Relaxed structures: Ti2SSe3

In Ti2SSe3, one Se atom in 12 (site 2 of 3) was replaced by As, Te or I. All runs used one cell of 24 atoms, in which the atoms and the lattice relaxed.

As substituting for Se (site 2 of 3) in Ti2SSe3 (P3m1), 1 in 12, relaxed in PBE+D3(BJ) (VASP):
{"group": "P3m1", "cell": {"a": 6.882, "c": 11.501}, "sites": [["As", "1a", 0, 0, 0.1395], ["S", "1a", 0, 0, 0.6267], ["S", "3d", 0.0012, 0.5006, 0.6261], ["Se", "1c", "2/3", "1/3", 0.3695], ["Se", "1c", "2/3", "1/3", 0.8622], ["Se", "3d", 0.0011, 0.5005, 0.135], ["Se", "3d", 0.1654, 0.3307, 0.368], ["Se", "3d", 0.1668, 0.3335, 0.862], ["Ti", "1b", "1/3", "2/3", 0.5072], ["Ti", "1b", "1/3", "2/3", 0.9986], ["Ti", "3d", 0.3317, 0.1659, 0.9987], ["Ti", "3d", 0.3333, 0.1666, 0.5089]]}

Te substituting for Se (site 2 of 3) in Ti2SSe3 (P3m1), 1 in 12, relaxed in PBE+D3(BJ) (VASP):
{"group": "P3m1", "cell": {"a": 6.904, "c": 11.733}, "sites": [["S", "1a", 0, 0, 0.6266], ["S", "3d", 0.5006, 0.0012, 0.6279], ["Se", "1c", "2/3", "1/3", 0.3742], ["Se", "1c", "2/3", "1/3", 0.857], ["Se", "3d", 0.0009, 0.5005, 0.1279], ["Se", "3d", 0.166, 0.332, 0.8605], ["Se", "3d", 0.168, 0.3359, 0.3758], ["Te", "1a", 0, 0, 0.1487], ["Ti", "1b", "1/3", "2/3", 0.5146], ["Ti", "1b", "1/3", "2/3", 0.9935], ["Ti", "3d", 0.3331, 0.1665, 0.5116], ["Ti", "3d", 0.3397, 0.1698, 0.9914]]}

I substituting for Se (site 2 of 3) in Ti2SSe3 (P3m1), 1 in 12, relaxed in PBE+D3(BJ) (VASP):
{"group": "P3m1", "cell": {"a": 6.928, "c": 11.853}, "sites": [["I", "1a", 0, 0, 0.1452], ["S", "1a", 0, 0, 0.6269], ["S", "3d", 0.5008, 0.0017, 0.6285], ["Se", "1c", "2/3", "1/3", 0.3775], ["Se", "1c", "2/3", "1/3", 0.8553], ["Se", "3d", 0.1654, 0.3308, 0.8608], ["Se", "3d", 0.1687, 0.3374, 0.3797], ["Se", "3d", 0.5002, 0.0005, 0.1238], ["Ti", "1b", "1/3", "2/3", 0.5175], ["Ti", "1b", "1/3", "2/3", 0.9909], ["Ti", "3d", 0.3331, 0.1665, 0.5136], ["Ti", "3d", 0.3448, 0.1724, 0.9891]]}
